Relaxed structures: In3GaSe2S2

In In3GaSe2S2, one Ga atom in 4 was replaced by Ge or Cd. All runs used one cell of 32 atoms, in which the atoms and the lattice relaxed.

In3GaSe2S2 (Pm), relaxed in PBE (Quantum ESPRESSO):
{"group": "Pm", "cell": {"a": 5.089, "b": 4.005, "c": 10.573, "beta": 90.76}, "sites": [["Ga", "1a", 0.8967, 0, 0.873], ["In", "1a", 0.1133, 0, 0.1076], ["In", "1b", 0.374, 0.5, 0.6226], ["In", "1b", 0.5943, 0.5, 0.3777], ["S", "1a", 0.0689, 0, 0.6685], ["S", "1b", 0.4193, 0.5, 0.1528], ["Se", "1a", 0.9361, 0, 0.3459], ["Se", "1b", 0.5976, 0.5, 0.8519]]}

Ge substituting for Ga in In3GaSe2S2 (Pm), 1 in 4, spin-polarized, relaxed in PBE (Quantum ESPRESSO):
32
Lattice="-4.9183 8.0177 0.0574 -4.9183 -8.0177 0.0574 4.8067 0 10.686" pbc="T T T"
In -4.36 -4.004 1.214
In -4.367 0 1.191
In -4.36 4.004 1.214
In 0.421 0 1.336
S -7.744 -2.003 1.746
S -2.789 -1.999 1.663
S -7.744 2.003 1.746
S -2.789 1.999 1.663
Se -5.192 -4.008 3.787
Se -5.2 0 3.751
Se -5.192 4.008 3.787
Se -0.319 0 3.933
In -2.024 -6.007 4.089
In -2.05 -2.033 4.09
In -2.05 2.033 4.09
In -2.024 6.007 4.089
In -3.16 -2.043 6.691
In 1.764 -1.986 6.653
In -3.16 2.043 6.691
In 1.764 1.986 6.653
S -4.747 0 6.971
S 0.197 -3.975 7.184
S 0.193 0 7.207
S 0.197 3.975 7.184
Se 2.847 -1.952 9.104
Se 2.847 1.952 9.104
Se -2.191 -1.998 9.181
Se -2.191 1.998 9.181
Ge -5.329 0 9.311
Ga -0.621 -3.993 9.396
Ga -0.649 0 9.402
Ga -0.621 3.993 9.396

Cd substituting for Ga in In3GaSe2S2 (Pm), 1 in 4, spin-polarized, relaxed in PBE (Quantum ESPRESSO):
32
Lattice="-5.1122 8.0861 0.0547 -5.1122 -8.0861 0.0547 4.9985 0 10.5586" pbc="T T T"
In -4.536 -4.011 1.147
In -4.536 4.011 1.147
In -4.549 0 1.171
In 0.542 0 1.373
S -8.136 -2.036 1.722
S -2.995 -2.004 1.669
S -8.136 2.036 1.722
S -2.995 2.004 1.669
Se -5.484 -4.036 3.682
Se -5.522 0 3.676
Se -5.484 4.036 3.682
Se -0.426 0 3.828
In -2.1 -6.049 4.043
In -2.134 -2.073 4.044
In -2.134 2.073 4.044
In -2.1 6.049 4.043
In -3.288 -2.021 6.624
In -3.288 2.021 6.624
In -3.219 -6.012 6.668
In -3.219 6.012 6.668
S -4.78 0 7.013
S 0.272 -4.052 7.061
S 0.412 0 7.111
S 0.272 4.052 7.061
Se -2.114 -1.971 9.026
Se -2.114 1.971 9.026
Se -2.214 -5.882 9.115
Se -2.214 5.882 9.115
Ga -0.628 -3.982 9.23
Ga -0.579 0 9.227
Ga -0.628 3.982 9.23
Cd -5.787 0 9.333
